Crystal record: Zr2AgNi (P4/mmm)

Zr2AgNi was built from Zr2PtCu (P4/mmm; itself made from CuZr by substitution) by replacing Cu by Ni, then replacing Pt by Ag.

How was it computed?
We optimised the atoms and lattice with plane-wave PBEsol in VASP, keeping the symmetry. For comparison we relaxed it with the machine-learned potential PET-OMat-S.

Computing times, on virtual CPUs of a shared server
Method | k-points | One run
PBEsol (VASP) | 12×12×6 | 82 s on 1 CPU
r2SCAN (VASP) | 12×12×6 | 5.1 min on 2 CPUs
PET-OMat-S | n/a | under 1 s on 1 CPU
One run is the wall time to compute the 4-atom cell from scratch, at fixed geometry with those k-points, plus any analysis of its bands, orbitals and charges, which differs between methods.

The cell's proportions changed by 38% as it relaxed. The density of states is a broadened average over interpolated bands, and can be 20% or more from the value at the Fermi level itself. The properties listed below are for a state with no moment on Ni. The Fermi velocity is from interpolated bands, which at times puts it 10 to 20% too low.

Where are the atoms?
The crystal is tetragonal (P4/mmm). Its primitive cell in extended XYZ format, in Å:
4
Lattice="2.965 0 0 0 2.965 0 0 0 7.9049" pbc="T T T"
Ni 0 0 3.952
Zr 1.483 1.483 2.207
Zr 1.483 1.483 5.698
Ag 0 0 0

What is known of its stability?
At 0 K, PBEsol finds no imaginary vibration at the zone centre.

What does the calculation predict?
Property | PBEsol | PET-OMat-S
Formation energy (eV/atom) | −0.199 | −0.190
Volume per atom (Å³) | 17.37 | 18.21
Bulk modulus (GPa) | 124 | 110
Density of states at E_F (states/eV per atom) | 1.07 | n/a
Shear modulus (GPa) | 32 | 22
Debye temperature from elasticity (K) | 255 | 214
Highest phonon at Γ (cm⁻¹) | 179 | 171
Mean Fermi velocity (10⁵ m/s) | 4.0 | n/a

It has no band gap in PBEsol, and the states at the Fermi level are mainly Zr d and Ni d. The force field EAM disagrees on the highest TO phonon at Γ, giving 224 cm⁻¹.